Relaxed structures: Li2MgCdP2

In Li2MgCdP2, every P atom was replaced by As or Sb. Each began in the structure of Li2MgCdP2, and the atoms and the lattice relaxed within its symmetry.

Li2MgCdP2 (P-4m2), relaxed in r2SCAN (VASP):
{"group": "P-4m2", "cell": {"a": 4.27, "c": 6.025}, "sites": [["Cd", "1d", 0, 0, 0.5], ["Li", "1a", 0, 0, 0], ["Li", "1c", 0.5, 0.5, 0.5], ["Mg", "1b", 0.5, 0.5, 0], ["P", "2g", 0, 0.5, 0.2413]]}

Li2MgCdP2 (P-4m2), relaxed in revTPSS (VASP):
{"group": "P-4m2", "cell": {"a": 4.265, "c": 6.02}, "sites": [["Cd", "1d", 0, 0, 0.5], ["Li", "1a", 0, 0, 0], ["Li", "1c", 0.5, 0.5, 0.5], ["Mg", "1b", 0.5, 0.5, 0], ["P", "2g", 0, 0.5, 0.2416]]}

Li2MgCdAs2 (P-4m2), relaxed in revTPSS (VASP):
{"group": "P-4m2", "cell": {"a": 4.395, "c": 6.194}, "sites": [["As", "2g", 0, 0.5, 0.242], ["Cd", "1d", 0, 0, 0.5], ["Li", "1a", 0, 0, 0], ["Li", "1c", 0.5, 0.5, 0.5], ["Mg", "1b", 0.5, 0.5, 0]]}

Li2MgCdSb2 (P-4m2), relaxed in revTPSS (VASP):
{"group": "P-4m2", "cell": {"a": 4.694, "c": 6.616}, "sites": [["Cd", "1d", 0, 0, 0.5], ["Li", "1a", 0, 0, 0], ["Li", "1c", 0.5, 0.5, 0.5], ["Mg", "1b", 0.5, 0.5, 0], ["Sb", "2g", 0, 0.5, 0.2466]]}

Li2MgCdAs2 (P-4m2), held on the lattice of Li2MgCdP2, relaxed in r2SCAN (VASP):
{"group": "P-4m2", "cell": {"a": 4.27, "c": 6.025}, "sites": [["As", "2g", 0, 0.5, 0.24], ["Cd", "1d", 0, 0, 0.5], ["Li", "1a", 0, 0, 0], ["Li", "1c", 0.5, 0.5, 0.5], ["Mg", "1b", 0.5, 0.5, 0]]}

Li2MgCdAs2 (P-4m2), held on the lattice of Li2MgCdP2, relaxed in PBEsol (VASP):
{"group": "P-4m2", "cell": {"a": 4.25, "c": 5.994}, "sites": [["As", "2g", 0, 0.5, 0.2415], ["Cd", "1d", 0, 0, 0.5], ["Li", "1a", 0, 0, 0], ["Li", "1c", 0.5, 0.5, 0.5], ["Mg", "1b", 0.5, 0.5, 0]]}

Li2MgCdAs2 (P-4m2), held on the lattice of Li2MgCdP2, relaxed in revTPSS (VASP):
{"group": "P-4m2", "cell": {"a": 4.265, "c": 6.02}, "sites": [["As", "2g", 0, 0.5, 0.2409], ["Cd", "1d", 0, 0, 0.5], ["Li", "1a", 0, 0, 0], ["Li", "1c", 0.5, 0.5, 0.5], ["Mg", "1b", 0.5, 0.5, 0]]}
